Crystal record: Zr3Ni4Si3Ge (Imm2)

Zr3Ni4Si3Ge was built from Zr3Ni4Ge4 (Immm) by replacing 75% of the Ge by Si in an ordered pattern.

Method
We optimised the atoms and lattice with plane-wave r2SCAN in VASP, keeping the symmetry. For comparison we relaxed it with the machine-learned potential MACE-MPA-0.

Computing times, on virtual CPUs of a shared Intel Xeon server
Method | k-points | One run
r2SCAN (VASP) | 8×8×8 | 3.4 min on 16 CPUs
MACE-MPA-0 | n/a | under 1 s on 1 CPU
One run is the wall time to compute the 11-atom cell from scratch, at fixed geometry with those k-points, plus any analysis of its bands, orbitals and charges, which differs between methods.

The properties listed below are for a state with no moment on Ni. The density of states is a broadened average over interpolated bands, and can be 20% or more from the value at the Fermi level itself.

Properties
Property | r2SCAN | MACE-MPA-0
Formation energy (eV/atom) | −0.895 | −0.840
Volume per atom (Å³) | 14.34 | 14.64
Bulk modulus (GPa) | n/a | 164
Density of states within 0.4 eV of E_F (states/eV per atom) | 0.38 | n/a

It has no band gap in r2SCAN, and the states at the Fermi level are mainly Ni d and Zr d.

Stability
At 0 K, MACE-MPA-0 finds no imaginary vibration in a supercell of 44 atoms. Its r2SCAN energy of mixing from Zr3Ni4Ge4 and Zr3Ni4Si4 in the Immm structure is −13 meV/atom.

Structure
The crystal is orthorhombic (Imm2). Its primitive cell in JSON:
{"lattice_angstrom": [[-3.8639, 0.0, 0.0], [0.0, 6.3986, 0.0], [1.9319, -3.1993, -6.3811]], "species": ["Ni", "Ni", "Ni", "Ni", "Ge", "Si", "Si", "Si", "Zr", "Zr", "Zr"], "fractional": [[0.6817, 0.9826, 0.3635], [0.3241, 0.0222, 0.6481], [0.6759, 0.3741, 0.3519], [0.3183, 0.6191, 0.6365], [0.5, 0.6979, 0.0], [0.5, 0.3039, 0.0], [0.7863, 0.7847, 0.5727], [0.2137, 0.212, 0.4273], [0.0, 0.0058, 0.0], [0.1279, 0.6267, 0.2557], [0.8721, 0.371, 0.7443]]}